Cs2BaTe2 (Ibam)

This crystal was derived from Cs2PbTe2 (Ibam) by replacing Pb by Ba.

How was it computed?
Structure relaxed by HSE06 in the program VASP. Relaxed separately: r2SCAN (VASP) and the machine-learned potential PET-OMAD-S+D3(BJ).

Computing times, on virtual CPUs of a shared Intel Xeon server
Method | k-points | One run
HSE06 (VASP) | 2×2×2 | 5.5 min on 12 CPUs
r2SCAN (VASP) | 5×5×5 | 8 min on 16 CPUs
rMS-RPBEl (VASP) | 5×5×5 | 13 min on 4 CPUs
N12-SX (VASP) | 2×2×2 | 4.4 min on 12 CPUs
PET-OMAD-S+D3(BJ) | n/a | under 1 s on 1 CPU
One run is the wall time to compute the 10-atom cell from scratch, at fixed geometry with those k-points, plus any analysis of its bands, orbitals and charges, which differs between methods. Semilocal runs correct the energies, forces and stresses of HSE06 (VASP) and N12-SX (VASP) for a coarse k-mesh, and a single run's time leaves them out.

A machine-learned potential finds that this structure, once disturbed, distorts and gains at least 6 meV per atom. Spin-orbit coupling is left out of the properties listed below, though the crystal holds Te. The HSE06 k-mesh is coarse, which can put its gap about 0.05 eV off.

What does the calculation predict?
Property | HSE06 | r2SCAN | PET-OMAD-S+D3(BJ)
Band gap (eV) | 2.65 | 2.39 | n/a
Formation energy (eV/atom) | −1.400 | −1.476 | −1.179
Volume per atom (Å³) | 58.81 | 58.35 | 51.09
Bulk modulus (GPa) | n/a | n/a | 12
Harmonic-mean electron mass (m_e) | 0.331 | 0.340 | n/a
Harmonic-mean hole mass (m_e) | 1.10 | 1.14 | n/a

In HSE06 the gap is indirect; the valence edge is mainly Te p; the conduction edge is mainly Te s and Cs s.

What is known of its stability?
At 0 K, PET-OMAD-S+D3(BJ) finds no imaginary vibration at the zone centre.

Where are the atoms?
The crystal is orthorhombic (Ibam). Its primitive cell in fractional coordinates:
a, b, c = 9.752, 9.752, 9.752 Å; α, β, γ = 123.11°, 80.42°, 128.33°
Te 0.6066 0.7226 0.3293
Te 0.3934 0.2774 0.6707
Te 0.8934 0.2226 0.116
Te 0.1066 0.7774 0.884
Cs 0.8547 0.6274 0.4821
Cs 0.1453 0.3726 0.5179
Cs 0.6453 0.1274 0.7727
Cs 0.3547 0.8726 0.2273
Ba 0.75 0.75 0
Ba 0.25 0.25 0